Relaxed structures: La2Ir2I

One point defect at a time was put into La2Ir2I: La-on-Ir antisite; I vacancy; Ir-on-I antisite. The perfect cell has 30 atoms. Its lattice was held, and the atoms relaxed.

A neutral La-on-Ir antisite in La2Ir2I (P63/mmc), 30-atom cell, relaxed in PBE (VASP):
{"group": "P31m", "cell": {"a": 7.565, "c": 17.742}, "sites": [["I", "1a", 0, 0, 0.7499], ["I", "2b", "1/3", "2/3", 0.7444], ["I", "3c", 0, 0.6806, 0.2529], ["Ir", "1a", 0, 0, 0.4988], ["Ir", "2b", "1/3", "2/3", 0.498], ["Ir", "2b", "1/3", "2/3", 0.9908], ["Ir", "3c", 0, 0.6668, 0.5011], ["Ir", "3c", 0, 0.6888, 0.9917], ["La", "1a", 0, 0, 0.0711], ["La", "3c", 0, 0.3328, 0.8917], ["La", "3c", 0, 0.334, 0.6059], ["La", "3c", 0, 0.3342, 0.3939], ["La", "3c", 0, 0.4165, 0.1007]]}

A neutral I vacancy in La2Ir2I (P63/mmc), 30-atom cell, relaxed in PBE (VASP):
{"group": "P-62m", "cell": {"a": 7.565, "c": 17.742}, "sites": [["I", "2d", "1/3", "2/3", 0.5], ["I", "3f", 0, 0.6666, 0], ["Ir", "2e", 0, 0, 0.2503], ["Ir", "4h", "1/3", "2/3", 0.2498], ["Ir", "6i", 0, 0.6661, 0.2531], ["La", "6i", 0, 0.3323, 0.3574], ["La", "6i", 0, 0.3328, 0.1453]]}

A neutral Ir-on-I antisite in La2Ir2I (P63/mmc), 30-atom cell, relaxed in PBE (VASP):
{"group": "P31m", "cell": {"a": 7.565, "c": 17.742}, "sites": [["I", "2b", "1/3", "2/3", 0.7509], ["I", "3c", 0, 0.6664, 0.2494], ["Ir", "1a", 0, 0, 0.5016], ["Ir", "1a", 0, 0, 0.7312], ["Ir", "1a", 0, 0, 0.9937], ["Ir", "2b", "1/3", "2/3", 0.5097], ["Ir", "2b", "1/3", "2/3", 0.9918], ["Ir", "3c", 0, 0.6633, 0.9887], ["Ir", "3c", 0, 0.6638, 0.5114], ["La", "3c", 0, 0.2985, 0.6241], ["La", "3c", 0, 0.3111, 0.8799], ["La", "3c", 0, 0.3331, 0.0957], ["La", "3c", 0, 0.3357, 0.4068]]}
